Monoclinic Ti2ZrSiGe5 from first principles

Ti2ZrSiGe5 was modelled from Ti2TaGe6 (C222) by replacing 16.7% of the Ge by Si in an ordered pattern, then replacing Ta by Zr.

Our DFT code relaxed the cell in r2SCAN, with our DFT code's soft PAW datasets, plane waves to 500 eV, Gaussian smearing of 0.1 eV. A copy was also relaxed with the hybrid HSE06 (our DFT code), PBEsol (our DFT code) and the machine-learned potential PET-OMAD-S.

Computing times, on virtual CPUs of a shared AMD EPYC server
Method | k-points | One run
r2SCAN (our DFT code) | 8×8×5 | 2.5 min on 1 CPU
r2SCAN (VASP) | 8×8×5 | not given
PBEsol (our DFT code) | 8×8×5 | 97 s on 1 CPU
SCAN+rVV10 (VASP) | 8×8×5 | not given
r2SCAN+SOC (our DFT code) | 8×8×5 | 1.9 min on 4 CPUs
HSE06 (our DFT code) | 8×8×5 | 88 s on 8 CPUs
PET-OMAD-S | n/a | under 1 s on 1 CPU
PBEsol+DMFT (w2dynamics) | 8×8×6 | not given
One run is the wall time to compute the 9-atom cell from scratch, at fixed geometry with those k-points, plus any analysis of its bands, orbitals and charges, which differs between methods. DMFT's k-points and times are for primitive cells, which can have fewer atoms, and one run covers its bands and all the iterations of its loop.

HSE06 tends to make a metal's bands too wide and its moments too large, so a GGA is often nearer to measurement. The density of states is a broadened average over interpolated bands, and can be 20% or more from the value at the Fermi level itself.

The crystal is monoclinic (C2). Its primitive cell in fractional coordinates:
a, b, c = 4.971, 4.971, 6.846 Å; α, β, γ = 90.05°, 90.05°, 119.62°
Ti 0.9971 0.499 0.6704
Ti 0.501 0.0029 0.3296
Si 0.662 0.338 0
Ge 0.3362 0.6638 0
Ge 0.8286 0.6543 0.3356
Ge 0.1692 0.3389 0.3415
Ge 0.6611 0.8308 0.6585
Ge 0.3457 0.1714 0.6644
Zr 0.9992 0.0008 0

Formation energy (eV/atom): r2SCAN gives −0.414, HSE06 gives −0.455, PBEsol gives −0.542, PET-OMAD-S gives −0.542
Volume per atom (Å³): r2SCAN gives 16.34, HSE06 gives 16.16, PBEsol gives 15.99, PET-OMAD-S gives 16.00
Bulk modulus (GPa): PET-OMAD-S gives 117
Density of states at E_F (states/eV per atom): r2SCAN gives 0.42, HSE06 gives 0.35, PBEsol gives 0.45

It has no band gap in r2SCAN, and the states at the Fermi level are mainly Ti d and Ge p. It has none in HSE06 either. Dynamical mean-field theory (PBEsol+DMFT in w2dynamics; U = 3.7 eV and J = 0.57 eV on Ti d) describes the paramagnet at 600 K. Such results depend on U and J. The paramagnet is a Fermi liquid. It has a mass enhancement of 1.1 and no large unscreened d moment.

At 0 K, PET-OMAD-S finds no imaginary vibration in a supercell of 72 atoms.